Computed properties of Sn4GeSe10 (C2/m)

The starting structure is that of SnSe2 (P-3m1), with 1/5 of the Sn replaced by Ge in one ordered arrangement.

We optimised the atoms and lattice with plane-wave HSE06+D3 in VASP, keeping the symmetry. For comparison we relaxed it with r2SCAN+D3(BJ) (our DFT code) and r2SCAN+D3(BJ)-ATM (our DFT code).

Computing times, on virtual CPUs of a shared AMD EPYC server
Method | k-points | One run
HSE06+D3 (VASP) | 3×3×1 | not given
r2SCAN+D3(BJ) (our DFT code) | 8×8×2 | 2 min on 2 CPUs
r2SCAN+D3(BJ)-ATM (our DFT code) | 8×8×2 | 66 s on 2 CPUs
HSE03 (our DFT code) | 4×4×1 | 1.7 min on 2 CPUs
One run is the wall time to compute the 15-atom cell from scratch, at fixed geometry with those k-points, plus any analysis of its bands, orbitals and charges, which differs between methods. Semilocal runs correct the energies, forces and stresses of HSE06+D3 (VASP) and HSE03 (our DFT code) for a coarse k-mesh, and a single run's time leaves them out.

HSE06+D3 (VASP): In tests on layered crystals, this functional mostly had a layer's own lattice within 1%, but put the layers 2 to 3% too far apart. The HSE06+D3 k-mesh is coarse, which can put its gap about 0.1 eV off.

The crystal is monoclinic (C2/m). Its primitive cell in POSCAR format:
Sn4GeSe10
1.0
0 -3.7694 0
-7.1463 1.8847 0.0247
0.3487 0 -14.4622
Ge Se Sn
1 10 4
Direct
0.5 0 0
0.5323 0.0647 0.1736
0.2682 0.5364 0.2141
0.1242 0.2484 0.9879
0.8758 0.7516 0.0121
0.7318 0.4636 0.7859
0.4677 0.9353 0.8264
0.3318 0.6635 0.5836
0.0663 0.1327 0.6196
0.9337 0.8673 0.3804
0.6682 0.3365 0.4164
0.3009 0.6018 0.3986
0.9004 0.8009 0.1955
0.0996 0.1991 0.8045
0.6991 0.3982 0.6014

At 0 K, rVV10 in our DFT code finds no imaginary vibration at the zone centre.

Property | Method and value
Band gap (eV) | HSE06+D3 gives 1.06, r2SCAN+D3(BJ) gives 0.56, r2SCAN+D3(BJ)-ATM gives 0.58
Formation energy (eV/atom) | r2SCAN+D3(BJ) gives −0.379, r2SCAN+D3(BJ)-ATM gives −0.375
Volume per atom (Å³) | HSE06+D3 gives 25.97, r2SCAN+D3(BJ) gives 25.67, r2SCAN+D3(BJ)-ATM gives 25.92

In HSE06+D3 the conduction edge is mainly Se p and Ge s. Local-orbital LDA in the program CP2K disagrees on the band gap, giving 0.00 eV. rVV10 in our DFT code disagrees on the band gap, giving 0.00 eV.